Computed properties of LaYSc2O6 (Pm)

The starting structure is that of La2O3 (P-3m1), with 1/2 of the La replaced by Sc and 1/4 of the La replaced by Y in one ordered arrangement.

Method
The geometry is from PBE (VASP, 520 eV cutoff) under symmetry constraints. Single-point runs followed with SCAN (VASP). Values from the machine-learned potential SevenNet-l3i5 follow a separate relaxation.

Computing times, on virtual CPUs of a shared server
Method | k-points | One run
PBE (VASP) | 5×8×4 | 4.6 min on 1 CPU
SCAN (VASP) | 5×8×4 | 5.3 min on 2 CPUs
SevenNet-l3i5 | n/a | under 1 s on 1 CPU
One run is the wall time to compute the 10-atom cell from scratch, at fixed geometry with those k-points, plus any analysis of its bands, orbitals and charges, which differs between methods.

A machine-learned potential finds that this structure, once disturbed, distorts and gains at least 46 meV per atom.

Structure
The crystal is monoclinic (Pm). Its primitive cell in extended XYZ format, in Å:
10
Lattice="6.1588 0 -0.2115 0 3.6387 0 -0.2361 0 6.195" pbc="T T T"
O 3.782 0 5.25
O 2.195 1.819 3.932
O 0.154 1.819 5.763
O 4.435 1.819 1.779
O 2.06 0 0.961
O -0.117 0 3.442
Sc 1.388 0 4.978
Sc 4.008 0 1.006
Y 4.546 1.819 4.161
La 0.887 1.819 1.953

La has 7 O at 2.37 to 2.61 Å; Y has 7 O at 2.25 to 2.53 Å.

Properties
Method | Band gap (eV) | Formation energy (eV/atom) | Volume per atom (Å³) | Harmonic-mean electron mass (m_e)
PBE | 3.31 | −3.425 | 13.86 | 1.141
SevenNet-l3i5 | n/a | −3.407 | 13.94 | n/a
SCAN | 3.71 | n/a | n/a | n/a

In PBE the gap is indirect; the valence edge is mainly O p.

Stability
At 0 K, SevenNet-l3i5 finds it unstable, with imaginary vibration at the zone centre (down to 115i cm⁻¹).